Ti3Ta2Nb3C4 (P3m1)

The starting structure is that of Nb2C (P-3m1), with 3/8 of the Nb replaced by Ti and 1/4 of the Nb replaced by Ta in one ordered arrangement.

The geometry is from PBEsol (Quantum ESPRESSO, 50 Ry cutoff) under symmetry constraints. Values from the machine-learned potential PET-OMAD-S follow a separate relaxation.

Computing times, on virtual CPUs of a shared Intel Xeon server
Method | k-points | One run
PBEsol (Quantum ESPRESSO) | 12×12×2 | 12 min on 8 CPUs
MS2 (GPAW) | 12×12×2 | not given
PET-OMAD-S | n/a | under 1 s on 1 CPU
One run is the wall time to compute the 12-atom cell from scratch, at fixed geometry with those k-points, plus any analysis of its bands, orbitals and charges, which differs between methods.

The formation energy's elemental references include diamond-cubic C. The density of states is a broadened average over interpolated bands, and can be 20% or more from the value at the Fermi level itself. A review of the runs doubts the density of states, as the average over energy may be far from the value at the Fermi level itself, and can even change the other way.

data_Ti3Ta2Nb3C4
_symmetry_space_group_name_H-M 'P3m1'
_symmetry_Int_Tables_number 156
_cell_length_a 3.069
_cell_length_b 3.069
_cell_length_c 19.592
_cell_angle_alpha 90
_cell_angle_beta 90
_cell_angle_gamma 120
loop_
_atom_site_label
_atom_site_fract_x
_atom_site_fract_y
_atom_site_fract_z
C1 0 0 0.0002
C2 0 0 0.2494
C3 0 0 0.4986
C4 0 0 0.7471
Ti1 0.6667 0.3333 0.1899
Ti2 0.6667 0.3333 0.4389
Ti3 0.6667 0.3333 0.6872
Nb1 0.3333 0.6667 0.0645
Nb2 0.3333 0.6667 0.3136
Nb3 0.3333 0.6667 0.8109
Ta1 0.3333 0.6667 0.5628
Ta2 0.6667 0.3333 0.9368

Method | Formation energy (eV/atom) | Bulk modulus (GPa) | Density of states within 0.4 eV of E_F (states/eV per atom)
PBEsol | −0.613 | n/a | 0.70
PET-OMAD-S | −0.646 | 177 | n/a

At 0 K, PET-OMAD-S finds no imaginary vibration in a supercell of 48 atoms.